Computed properties of RuPN (P21/c)

RuPN was built from RuN2 (Pnnm) by replacing 50% of the N by P in an ordered pattern, then rearranging the N and P atoms into a pattern of space group P21.

r2SCAN: meta-GGA DFT (VASP), gave the structure
PBEsol: plane-wave DFT (VASP), relaxed for itself
PET-OMat-S: machine-learned potential, relaxed for itself
N12: plane-wave DFT (VASP), at the r2SCAN geometry

Computing times, on virtual CPUs of a shared Intel Xeon server
Method | k-points | One run
r2SCAN (VASP) | 6×6×6 | not given
r2SCAN (GPAW) | 6×6×6 | 8.6 min on 8 CPUs
PBEsol (VASP) | 6×6×6 | not given
N12 (VASP) | 6×6×6 | not given
PET-OMat-S | n/a | under 1 s on 1 CPU
One run is the wall time to compute the 12-atom cell from scratch, at fixed geometry with those k-points, plus any analysis of its bands, orbitals and charges, which differs between methods.

The formation energy's elemental references include orthorhombic P. N12 is a nonseparable gradient functional of the Minnesota family, fitted to molecules and solids. The density of states is a broadened average over interpolated bands, and can be 20% or more from the value at the Fermi level itself.

data_RuPN
_symmetry_space_group_name_H-M 'P21/c'
_symmetry_Int_Tables_number 14
_cell_length_a 5.362
_cell_length_b 5.413
_cell_length_c 5.359
_cell_angle_alpha 90
_cell_angle_beta 116.09
_cell_angle_gamma 90
loop_
_atom_site_label
_atom_site_fract_x
_atom_site_fract_y
_atom_site_fract_z
N1 0.1731 0.4006 0.3223
P1 0.3122 0.6088 0.1847
Ru1 0.237 0.0069 0.2407

Formation energy (eV/atom): r2SCAN gives −0.195, PBEsol gives −0.216, PET-OMat-S gives −0.122
Volume per atom (Å³): r2SCAN gives 11.64, PBEsol gives 11.39, PET-OMat-S gives 11.76
Bulk modulus (GPa): PET-OMat-S gives 223
Density of states within 0.4 eV of E_F (states/eV per atom): r2SCAN gives 0.31, PBEsol gives 0.30, N12 gives 0.37

It has no band gap in r2SCAN, and the states at the Fermi level are mainly Ru d. In GPAW, r2SCAN gives a formation energy of −0.147 eV/atom.

At 0 K, PET-OMat-S finds no imaginary vibration at the zone centre. In r2SCAN another ordering, of space group Pmn21, lies 108 meV/atom lower.